K2CaPbBr6 (Fm-3m)

This crystal was derived from Cs2CaPbBr6 (Fm-3m) by replacing Cs by K.

The geometry is from HSE06 (VASP, 450 eV cutoff) under symmetry constraints. Single-point runs followed with rSCAN (GPAW). Values from r2SCAN (VASP) and the machine-learned potential PET-OMAD-S follow a separate relaxation.

Computing times, on virtual CPUs of a shared Intel Xeon server
Method | k-points | One run
HSE06 (VASP) | 2×2×2 | not given
r2SCAN (VASP) | 4×4×4 | not given
rSCAN (GPAW) | 4×4×4 | 8.9 min on 2 CPUs
TASK (GPAW) | 4×4×4 | 4.7 min on 2 CPUs
B3LYP (VASP) | 2×2×2 | not given
PET-OMAD-S | n/a | under 1 s on 1 CPU
One run is the wall time to compute the 10-atom cell from scratch, at fixed geometry with those k-points, plus any analysis of its bands, orbitals and charges, which differs between methods. Semilocal runs correct the energies, forces and stresses of HSE06 (VASP) and B3LYP (VASP) for a coarse k-mesh, and a single run's time leaves them out.

A machine-learned potential finds that this structure, once disturbed, distorts and gains at least 61 meV per atom. Spin-orbit coupling is left out of the properties listed below, though the crystal holds Pb. The formation energy's elemental references include the Br2 molecule. The HSE06 k-mesh is coarse, which can put its gap about 0.05 eV off.

{"space_group": "Fm-3m (No. 225)", "abc_angstrom": [11.647, 11.647, 11.647], "angles": [90, 90, 90], "sites": [["Ca", "4a", 0, 0, 0], ["Br", "24e", 0, 0, 0.245], ["K", "8c", 0.25, 0.25, 0.25], ["Pb", "4b", 0, 0, 0.5]]}

Ca has 6 Br at 2.85 Å; Pb has 6 Br at 2.97 Å.

At 0 K, PET-OMAD-S finds it unstable, with imaginary vibration at the zone centre (down to 54i cm⁻¹).

Property | Method and value
Band gap (eV) | HSE06 gives 4.63, r2SCAN gives 4.23, rSCAN gives 4.16
Formation energy (eV/atom) | HSE06 gives −1.709, r2SCAN gives −1.849, PET-OMAD-S gives −1.629
Volume per atom (Å³) | HSE06 gives 39.50, r2SCAN gives 39.00, PET-OMAD-S gives 37.88
Harmonic-mean electron mass (m_e) | HSE06 gives 0.434, r2SCAN gives 0.455
Harmonic-mean hole mass (m_e) | HSE06 gives 1.14, r2SCAN gives 1.12

In HSE06 the gap is direct; the valence edge is mainly Br p and Pb s.